Computed properties of AlGa3Sn4Se4 (Pm)

AlGa3Sn4Se4 was modelled from GaSnTe (R-3m) by replacing 25% of the Ga by Al in an ordered pattern, then replacing Te by Se.

How was it computed?
Our DFT code relaxed the cell in r2SCAN+rVV10, with our DFT code's soft PAW datasets, plane waves to 500 eV, Gaussian smearing of 0.1 eV. A copy was also relaxed with rVV10 (our DFT code).

Computing times, on virtual CPUs of a shared AMD EPYC server
Method | k-points | One run
r2SCAN+rVV10 (our DFT code) | 7×4×3 | 91 s on 2 CPUs
r2SCAN+rVV10 (VASP) | 7×4×3 | not given
rVV10 (our DFT code) | 7×4×3 | 2 min on 1 CPU
r2SCAN+rVV10+SOC (our DFT code) | 7×4×3 | 2.5 min on 4 CPUs
HSE06 (our DFT code) | 7×4×3 | 2.1 min on 6 CPUs
One run is the wall time to compute the 12-atom cell from scratch, at fixed geometry with those k-points, plus any analysis of its bands, orbitals and charges, which differs between methods.

The density of states is a broadened average over interpolated bands, and can be 20% or more from the value at the Fermi level itself.

Where are the atoms?
The crystal is monoclinic (Pm). Its primitive cell in POSCAR format:
AlGa3Sn4Se4
1.0
4.0491 0 0
0 -7.1121 0.0051
0 2.3794 -11.6985
Al Ga Sn Se
1 3 4 4
Direct
0 0.765 0.2881
0.5 0.2517 0.2772
0 0.2433 0.7196
0.5 0.7401 0.7186
0 0.6889 0.0616
0.5 0.1806 0.0527
0 0.3213 0.9433
0.5 0.8097 0.9418
0 0.8825 0.6363
0.5 0.379 0.6341
0 0.1162 0.3649
0.5 0.6218 0.3619

What does the calculation predict?
Property | Method and value
Formation energy (eV/atom) | r2SCAN+rVV10 gives −0.299, rVV10 gives −0.249
Volume per atom (Å³) | r2SCAN+rVV10 gives 28.07, rVV10 gives 29.66
Density of states within 0.4 eV of E_F (states/eV per atom) | r2SCAN+rVV10 gives 0.21, rVV10 gives 0.27

It has no band gap in r2SCAN+rVV10, and the states at the Fermi level are mainly Sn p, Ga s and Se p. It has none in HSE06 either.